Relaxed structures: FeCuSi

Hydrostatic pressure was applied to FeCuSi. The atoms and the lattice relaxed at each pressure.

FeCuSi (Cmcm), spin-polarized, relaxed in r2SCAN:
{"group": "Cmcm", "cell": {"a": 4.055, "b": 6.837, "c": 5.023}, "sites": [["Cu", "4c", 0, 0.3395, 0.75], ["Fe", "4a", 0, 0, 0], ["Si", "4c", 0, 0.3248, 0.25]]}

FeCuSi (Cmcm), at 4 GPa, spin-polarized, relaxed in PBEsol:
{"group": "Cmcm", "cell": {"a": 3.906, "b": 6.773, "c": 4.939}, "sites": [["Cu", "4c", 0, 0.3341, 0.25], ["Fe", "4a", 0, 0, 0], ["Si", "4c", 0, 0.333, 0.75]]}

FeCuSi (Cmcm), at 8 GPa, spin-polarized, relaxed in PBEsol:
{"group": "Cmcm", "cell": {"a": 3.884, "b": 6.731, "c": 4.906}, "sites": [["Cu", "4c", 0, 0.3341, 0.25], ["Fe", "4a", 0, 0, 0], ["Si", "4c", 0, 0.3329, 0.75]]}

FeCuSi (Cmcm), at 16 GPa, spin-polarized, relaxed in PBEsol:
{"group": "Cmcm", "cell": {"a": 3.845, "b": 6.658, "c": 4.85}, "sites": [["Cu", "4c", 0, 0.3339, 0.75], ["Fe", "4a", 0, 0, 0], ["Si", "4c", 0, 0.3329, 0.25]]}
